Trigonal Na2Li2CaBi2 from first principles

The starting structure is a calculated one from the Alexandria database (agm004552669).

How was it computed?
Our DFT code relaxed the cell in r2SCAN, with our DFT code's soft PAW datasets, plane waves to 500 eV, Gaussian smearing of 0.1 eV. A copy was also relaxed with PBEsol (our DFT code) and r2SCAN+SOC (our DFT code).

Computing times, on virtual CPUs of a shared AMD EPYC server
Method | k-points | One run
r2SCAN (our DFT code) | 8×8×8 | 54 s on 1 CPU
PBEsol (our DFT code) | 8×8×8 | 44 s on 1 CPU
SCAN+rVV10 (VASP) | 8×8×8 | not given
r2SCAN+SOC (our DFT code) | 8×8×8 | 71 s on 2 CPUs
HISS (our DFT code) | 8×8×8 | 36 s on 12 CPUs
HSE06 (our DFT code) | 8×8×8 | 33 s on 12 CPUs
One run is the wall time to compute the 7-atom cell from scratch, at fixed geometry with those k-points, plus any analysis of its bands, orbitals and charges, which differs between methods.

Where are the atoms?
The crystal is trigonal (R-3m). Its primitive cell in POSCAR format:
Na2Li2CaBi2
1.0
2.4721 4.2817 0
-2.4721 4.2817 0
0 -2.8545 8.7772
Li Na Ca Bi
2 2 1 2
Direct
0.3982 0.3982 0.1946
0.6018 0.6018 0.8054
0.1342 0.1342 0.4025
0.8658 0.8658 0.5975
0 0 0
0.2613 0.2613 0.784
0.7387 0.7387 0.216

What does the calculation predict?
Property | Method and value
Band gap (eV) | r2SCAN gives 0.95, PBEsol gives 0.43, r2SCAN+SOC gives 0.40
Formation energy (eV/atom) | r2SCAN gives −0.714, PBEsol gives −0.603, r2SCAN+SOC gives −0.692
Volume per atom (Å³) | r2SCAN gives 26.54, PBEsol gives 26.06, r2SCAN+SOC gives 26.52
Bulk modulus (GPa) | r2SCAN gives 27, PBEsol gives 26
Harmonic-mean electron mass (m_e) | r2SCAN gives 0.086, PBEsol gives 0.047, r2SCAN+SOC gives 0.057
Harmonic-mean hole mass (m_e) | r2SCAN gives 0.20, r2SCAN+SOC gives 0.10

In r2SCAN the gap is direct; the valence edge is mainly Bi p; the conduction edge is mainly Na s and Bi s.

What is known of its stability?
At 0 K, PBEsol finds no imaginary vibration at the zone centre.